Relaxed structures: Y2GeI2

One point defect at a time was put into Y2GeI2: Ge vacancy; I vacancy; I interstitial. The perfect cell has 35 atoms. Its lattice was held, and the atoms relaxed.

A neutral Ge vacancy in Y2GeI2 (R-3m), 35-atom cell, relaxed in PBE+D3(BJ):
{"group": "R-3", "cell": {"a": 11.085, "c": 31.302}, "sites": [["Ge", "18f", 0.0492, 0.8095, 0.6667], ["I", "6c", 0, 0, 0.2199], ["I", "18f", 0.0456, 0.8077, 0.4465], ["I", "18f", 0.0468, 0.8123, 0.8878], ["Y", "6c", 0, 0, 0.3828], ["Y", "18f", 0.0464, 0.8091, 0.2836], ["Y", "18f", 0.049, 0.8052, 0.0492]]}

A neutral I vacancy in Y2GeI2 (R-3m), 35-atom cell, relaxed in PBE+D3(BJ):
{"group": "R3", "cell": {"a": 11.085, "c": 31.302}, "sites": [["Ge", "3a", 0, 0, 0.1423], ["Ge", "9b", 0.0509, 0.8133, 0.8101], ["Ge", "9b", 0.1438, 0.43, 0.1415], ["I", "3a", 0, 0, 0.9227], ["I", "9b", 0.0461, 0.8095, 0.5893], ["I", "9b", 0.0492, 0.8071, 0.0292], ["I", "9b", 0.1429, 0.4294, 0.9227], ["I", "9b", 0.1437, 0.4248, 0.3628], ["Y", "3a", 0, 0, 0.5248], ["Y", "3a", 0, 0, 0.7601], ["Y", "9b", 0.0473, 0.8101, 0.1921], ["Y", "9b", 0.0498, 0.8, 0.4289], ["Y", "9b", 0.1414, 0.4291, 0.7597], ["Y", "9b", 0.1437, 0.4267, 0.5262]]}

A neutral I interstitial in Y2GeI2 (R-3m), 35-atom cell, relaxed in PBE+D3(BJ):
36
Lattice="10.4746 -3.6285 -0.0001 2.0949 -10.8856 0 -6.2848 -1.2095 -10.4341" pbc="T T T"
Ge -4.376 -2.353 -10.365
Ge -0.018 -12.101 -10.263
Y 2.127 -6.062 -8.975
Y 2.139 -13.457 -8.89
Y 6.23 -13.315 -8.933
Y 3.925 -9.922 -8.855
Y 0.046 -9.608 -8.902
Y -1.858 -6.289 -8.858
Y -3.743 -2.125 -7.8
I 6.247 -10.85 -6.987
I 4.263 -7.351 -6.963
I 2.172 -3.716 -6.909
I 1.991 -11.046 -6.843
I 0.18 -7.291 -6.835
I -2.138 -10.399 -6.669
I -1.767 -3.985 -6.695
I 2.064 -8.735 -3.784
I 4.208 -12.188 -3.702
I 8.291 -4.925 -3.659
I 6.306 -8.518 -3.615
I 8.268 -12.075 -3.546
I 0.034 -4.94 -3.472
I 4.12 -4.897 -3.502
Y 10.351 -13.374 -1.68
Y 4.223 -9.712 -1.688
Y 2.078 -6.58 -1.746
Y -0.068 -2.34 -1.684
Y 6.258 -6.129 -1.59
Y 8.319 -9.708 -1.536
Y 4.161 -2.365 -1.538
Ge 12.419 -14.382 -0.144
Ge 10.411 -10.989 -0.054
Ge 4.203 -7.369 -0.052
Ge 8.432 -7.281 -0.055
I 2.059 -4.16 -0.095
Ge 6.235 -3.698 -0.062
